Relaxed structures: Sb2SSeI2

One point defect at a time was put into Sb2SSeI2: Se-on-S antisite; Se vacancy. The perfect cell has 24 atoms. Its lattice was held, and the atoms relaxed.

A neutral Se-on-S antisite in Sb2SSeI2 (P21/m), 24-atom cell, relaxed in PBE+D3(BJ):
24
Lattice="0 -8.1726 0 8.5368 0 0.0802 0.0957 4.0863 10.2661" pbc="T T T"
Se 7.095 -5.108 0.638
S 7.21 -1.022 0.554
Sb 1.109 -5.108 1.239
Sb 1.077 -1.022 1.216
I 4.146 -7.162 1.77
I 4.146 -3.054 1.77
I 8.501 -3.053 3.4
I 8.501 1.01 3.4
Sb 5.374 -5.108 3.839
Sb 5.375 -1.022 3.829
Se 2.867 -5.108 4.661
Se 2.87 -1.022 4.667
Se 5.775 -3.067 5.7
Se 5.775 1.024 5.7
Sb 3.26 -3.067 6.534
Sb 3.26 1.024 6.534
I 0.202 -5.108 6.899
I 0.161 -1.022 6.937
I 4.45 -1.022 8.595
I 4.469 3.065 8.604
Sb 7.563 -3.093 9.073
Sb 7.563 1.05 9.073
S 1.421 -3.059 9.761
S 1.421 1.015 9.761

A neutral Se vacancy in Sb2SSeI2 (P21/m), 24-atom cell, relaxed in PBE+D3(BJ):
23
Lattice="0 -8.1726 0 8.5368 0 0.0802 0.0957 4.0863 10.2661" pbc="T T T"
S 7.195 -5.133 0.612
S 7.176 -1.015 0.623
Sb 1.047 -5.117 1.265
Sb 1.015 -0.978 1.274
I 4.259 -3.034 1.683
I 4.127 -7.15 1.793
I 8.443 -3.085 3.438
I 8.416 1.029 3.454
Sb 5.31 -4.781 3.644
Sb 5.234 -0.659 4.162
Se 2.914 -5.177 4.663
Se 2.704 -1.127 4.667
Se 5.703 -2.984 5.686
Sb 3.694 0.813 6.299
Sb 3.219 -3.197 6.581
I 0.077 -5.145 6.957
I 8.549 -1.01 7.056
I 4.551 2.998 8.547
I 4.48 -1.103 8.607
Sb 7.522 -3.094 9.11
Sb 7.557 1.009 9.178
S 1.4 -3.079 9.788
S 1.421 1.017 9.821
